Relaxed structures: Fe3Ni2

Biaxial strain was applied to Fe3Ni2 in the (001) plane. Positive strain is tensile. The atoms and the rest of the lattice relaxed, so that the only stress is the imposed one.

Fe3Ni2 (P4/mmm), -2% biaxial strain in the (001) plane, spin-polarized, relaxed in PBEsol (VASP):
{"group": "P4/mmm", "cell": {"a": 2.393, "c": 18.435}, "sites": [["Fe", "1b", 0, 0, 0.5], ["Fe", "1c", 0.5, 0.5, 0], ["Fe", "2g", 0, 0, 0.1057], ["Fe", "2g", 0, 0, 0.3028], ["Ni", "2h", 0.5, 0.5, 0.2044], ["Ni", "2h", 0.5, 0.5, 0.4014]]}

Fe3Ni2 (P4/mmm), -1% biaxial strain in the (001) plane, spin-polarized, relaxed in PBEsol (VASP):
{"group": "P4/mmm", "cell": {"a": 2.418, "c": 18.271}, "sites": [["Fe", "1b", 0, 0, 0.5], ["Fe", "1c", 0.5, 0.5, 0], ["Fe", "2g", 0, 0, 0.106], ["Fe", "2g", 0, 0, 0.303], ["Ni", "2h", 0.5, 0.5, 0.2046], ["Ni", "2h", 0.5, 0.5, 0.4015]]}

Fe3Ni2 (P4/mmm), +1% biaxial strain in the (001) plane, spin-polarized, relaxed in PBEsol (VASP):
{"group": "P4/mmm", "cell": {"a": 2.466, "c": 17.94}, "sites": [["Fe", "1b", 0, 0, 0.5], ["Fe", "1c", 0.5, 0.5, 0], ["Fe", "2g", 0, 0, 0.1061], ["Fe", "2g", 0, 0, 0.3029], ["Ni", "2h", 0.5, 0.5, 0.2042], ["Ni", "2h", 0.5, 0.5, 0.4015]]}

Fe3Ni2 (P4/mmm), +2% biaxial strain in the (001) plane, spin-polarized, relaxed in PBEsol (VASP):
{"group": "P4/mmm", "cell": {"a": 2.491, "c": 17.757}, "sites": [["Fe", "1b", 0, 0, 0.5], ["Fe", "1c", 0.5, 0.5, 0], ["Fe", "2g", 0, 0, 0.106], ["Fe", "2g", 0, 0, 0.3028], ["Ni", "2h", 0.5, 0.5, 0.2039], ["Ni", "2h", 0.5, 0.5, 0.4014]]}

Fe3Ni2 (P4/mmm), +2% biaxial strain in the (001) plane, other dimensions held, spin-polarized, relaxed in PBEsol (VASP):
{"group": "P4/mmm", "cell": {"a": 2.491, "c": 18.112}, "sites": [["Fe", "1b", 0, 0, 0.5], ["Fe", "1c", 0.5, 0.5, 0], ["Fe", "2g", 0, 0, 0.1063], ["Fe", "2g", 0, 0, 0.303], ["Ni", "2h", 0.5, 0.5, 0.2043], ["Ni", "2h", 0.5, 0.5, 0.4015]]}
